Relaxed structures: La2YLuO6

The amount of S in La2YLuO6 was varied, by putting it in place of one O atom (site 2 of 3) in cells of 40 and 20 atoms. In each cell the atoms and the lattice relaxed.

S substituting for O (site 2 of 3) in La2YLuO6 (P21/c), 4.17% S, relaxed in HSE06:
40
Lattice="-5.9517 -6.1829 -0.0415 -5.8419 6.0765 0.0371 -0.0028 -0.0545 -8.481" pbc="T T T"
Lu -5.777 -2.957 -8.383
Y -8.925 -0.067 -8.436
O -4.042 1.859 -8.112
O -4.067 -4.233 -7.816
O -4.864 -1.151 -7.83
O -4.688 4.747 -7.78
La -8.922 -2.929 -6.582
O -2.254 -0.445 -6.392
O -6.63 2.592 -6.385
La -5.983 -5.908 -6.347
O -6.584 -3.434 -6.336
O -8.145 -0.484 -6.31
La -5.893 0.211 -6.266
La -3.044 -2.824 -6.206
O -4.078 1.756 -4.981
O -4.767 -1.259 -4.774
O -9.863 1.816 -4.562
O -4.746 4.902 -4.639
Lu -2.989 -0.018 -4.257
Y -5.829 2.911 -4.302
Y -5.937 -3.138 -4.184
Lu -8.827 -0.157 -4.245
O -1.051 1.025 -3.933
O -6.98 1.028 -3.802
O -7.689 4.109 -3.783
O -7.693 -1.935 -3.52
La -5.826 5.571 -2.431
O -3.726 0.362 -2.198
La -8.734 2.637 -2.183
La -6.024 -0.324 -2.138
O -9.548 0.15 -2.128
O -5.2 3.279 -2.129
O -5.097 -2.628 -2.042
La -2.915 2.831 -1.932
O -1.897 -1.959 -0.67
S -6.892 -5.033 -0.588
O -7.071 1.155 -0.603
O -7.754 -1.955 -0.404
Y -3.079 -0.163 -0.07
Lu -5.944 3.025 0.014

S substituting for O (site 2 of 3) in La2YLuO6 (P21/c), 4.17% S, relaxed in PBEsol:
40
Lattice="-5.9139 -6.1469 -0.046 -5.8042 6.0406 0.0386 -0.005 -0.0587 -8.4221" pbc="T T T"
Y -8.878 -0.069 -8.385
Lu -5.728 -2.935 -8.328
O -4.014 1.844 -8.084
O -4.05 -4.218 -7.75
O -4.789 -1.18 -7.71
O -4.669 4.707 -7.743
La -8.851 -2.915 -6.554
O -2.229 -0.432 -6.35
O -6.607 2.57 -6.359
La -5.934 -5.862 -6.309
O -6.527 -3.406 -6.284
O -8.113 -0.498 -6.262
La -5.872 0.202 -6.211
La -3.048 -2.789 -6.144
O -4.06 1.73 -4.977
O -4.744 -1.244 -4.71
O -4.72 4.868 -4.61
O -9.797 1.805 -4.505
Y -5.79 2.898 -4.293
Lu -8.789 -0.17 -4.212
Lu -2.97 -0.009 -4.231
Y -5.908 -3.13 -4.134
O -1.05 1.016 -3.897
O -6.952 1.022 -3.793
O -7.654 4.08 -3.784
O -7.639 -1.908 -3.477
La -5.824 5.507 -2.383
O -3.691 0.37 -2.192
La -8.665 2.605 -2.189
La -5.985 -0.319 -2.147
O -9.506 0.129 -2.115
O -5.18 3.222 -2.125
O -5.051 -2.601 -2.014
La -2.905 2.808 -1.905
O -1.834 -1.91 -0.737
S -6.842 -4.987 -0.577
O -7.033 1.153 -0.613
O -7.691 -1.941 -0.387
Y -3.049 -0.165 -0.076
Lu -5.909 3.001 0.013

S substituting for O (site 2 of 3) in La2YLuO6 (P21/c), 4.17% S, relaxed in r2SCAN:
40
Lattice="-5.9568 -6.193 -0.0423 -5.8473 6.0869 0.0348 -0.005 -0.0536 -8.4696" pbc="T T T"
Lu -5.946 2.973 -8.451
Lu -5.787 -2.956 -8.383
Y -8.931 -0.074 -8.433
O -4.068 1.843 -8.071
O -4.064 -4.227 -7.849
O -4.852 -1.178 -7.801
O -4.699 4.75 -7.792
La -8.928 -2.935 -6.552
O -2.259 -0.426 -6.371
O -6.635 2.613 -6.382
La -5.98 -5.913 -6.337
O -6.578 -3.424 -6.337
O -8.163 -0.477 -6.306
La -5.899 0.219 -6.266
La -3.058 -2.821 -6.216
O -4.074 1.763 -4.944
O -4.772 -1.25 -4.753
O -9.888 1.799 -4.587
O -4.743 4.902 -4.639
Y -5.845 2.92 -4.297
Y -5.94 -3.143 -4.179
Lu -8.843 -0.152 -4.248
Lu -2.991 -0.021 -4.247
O -1.066 1.035 -3.915
O -7.008 1.037 -3.803
O -7.703 4.127 -3.772
O -7.713 -1.937 -3.549
La -5.842 5.571 -2.41
O -3.722 0.356 -2.194
La -8.74 2.637 -2.164
La -6.031 -0.324 -2.145
O -9.553 0.141 -2.137
O -5.215 3.262 -2.119
O -5.107 -2.636 -2.041
La -2.917 2.831 -1.961
O -1.884 -1.96 -0.656
S -6.901 -5.029 -0.582
O -7.063 1.155 -0.586
O -7.742 -1.947 -0.429
Y -3.081 -0.157 -0.064

S substituting for O (site 2 of 3) in La2YLuO6 (P21/c), 8.33% S, relaxed in HSE06:
20
Lattice="-5.9645 -0.1284 0.008 -0.1333 -6.195 -0.0543 -0.0116 0.0754 8.5277" pbc="T T T"
Y -3.206 -0.136 0.009
Lu -5.984 -2.99 0.072
O -4.215 -4.301 0.515
O -4.83 -1.349 0.817
La -3.1 -2.89 2.028
La -0.194 -5.824 2.149
O -0.765 -3.376 2.111
O -2.289 -0.403 2.15
O -4.17 -4.319 3.697
O -4.875 -1.2 3.845
Lu -3.108 -6.217 4.164
Y -6.024 -3.224 4.208
O -1.2 -5.062 4.477
O -1.844 -1.887 4.866
La -5.906 -0.476 5.975
O -3.843 -5.887 6.285
La -3.017 -3.348 6.409
O -5.271 -2.729 6.433
S -1.11 -5.037 7.955
O -2.096 -2.03 8.128

S substituting for O (site 2 of 3) in La2YLuO6 (P21/c), 8.33% S, relaxed in PBEsol:
20
Lattice="-5.9188 -0.1258 0.0025 -0.1303 -6.162 -0.0554 -0.0039 0.0768 8.4616" pbc="T T T"
Lu -5.932 -2.964 0.064
O -4.162 -4.257 0.478
O -4.79 -1.339 0.817
La -3.072 -2.863 2.016
La -0.184 -5.785 2.137
O -0.749 -3.352 2.089
O -2.269 -0.401 2.13
O -4.142 -4.311 3.644
O -4.831 -1.2 3.813
Y -5.973 -3.207 4.178
Lu -2.959 -0.026 4.183
O -1.205 -5.03 4.453
O -1.834 -1.873 4.824
La -5.88 -0.483 5.937
O -3.811 -5.847 6.228
La -2.984 -3.349 6.36
O -5.23 -2.725 6.377
S -1.078 -5.001 7.908
O -2.052 -2.006 8.049
Y -3.182 -0.054 8.461

S substituting for O (site 2 of 3) in La2YLuO6 (P21/c), 8.33% S, relaxed in r2SCAN:
20
Lattice="-5.9609 -0.1258 0.0022 -0.1302 -6.2096 -0.0541 -0.0034 0.0751 8.5198" pbc="T T T"
Y -3.198 -0.129 0.001
Lu -5.97 -2.991 0.068
O -4.187 -4.284 0.487
O -4.829 -1.346 0.801
La -3.092 -2.887 2.042
O -0.748 -3.37 2.106
La -0.187 -5.842 2.155
O -2.296 -0.396 2.15
O -4.171 -4.35 3.684
O -4.86 -1.218 3.836
Y -6.015 -3.237 4.208
Lu -2.981 -0.026 4.217
O -1.215 -5.073 4.486
O -1.851 -1.891 4.839
La -5.924 -0.492 5.985
O -3.836 -5.914 6.273
La -3.006 -3.361 6.403
O -5.27 -2.75 6.423
S -1.088 -5.032 7.959
O -2.048 -2.005 8.094
